MgZr2O5 (Cmcm)

MgZr2O5 was derived from MgTi2O5 (Cmcm) by replacing Ti by Zr.

PBE: plane-wave DFT (VASP), gave the structure
SevenNet-0: machine-learned potential, relaxed for itself
LAK: meta-GGA DFT (VASP), at the PBE geometry

Computing times, on virtual CPUs of a shared server
Method | k-points | One run
PBE (VASP) | 7×7×3 | 4 min on 2 CPUs
LAK (VASP) | 7×7×3 | 9.9 min on 4 CPUs
SevenNet-0 | n/a | under 1 s on 1 CPU
One run is the wall time to compute the 16-atom cell from scratch, at fixed geometry with those k-points, plus any analysis of its bands, orbitals and charges, which differs between methods.

Band gap (eV): PBE gives 4.31, LAK gives 4.97
Formation energy (eV/atom): PBE gives −3.259, SevenNet-0 gives −3.187
Volume per atom (Å³): PBE gives 13.74, SevenNet-0 gives 13.94
Bulk modulus (GPa): SevenNet-0 gives 137
Harmonic-mean electron mass (m_e): PBE gives 1.545

In PBE the gap is indirect; the valence edge is mainly O p; the conduction edge is mainly Zr d.

At 0 K, SevenNet-0 finds no imaginary vibration in a supercell of 64 atoms.

The crystal is orthorhombic, Cmcm (No. 63), with a = 3.998 Å, b = 10.436 Å, c = 10.539 Å. Its sites are O 8f (0, 0.1948, 0.0688), 8f (0, 0.4516, 0.1136), 4c (0, 0.7299, 1/4); Mg 4c (0, 0.3149, 1/4); Zr 8f (0, 0.6368, 0.0690). Mg has 6 O at 2.03 to 2.28 Å; Zr has 6 O at 1.99 to 2.28 Å.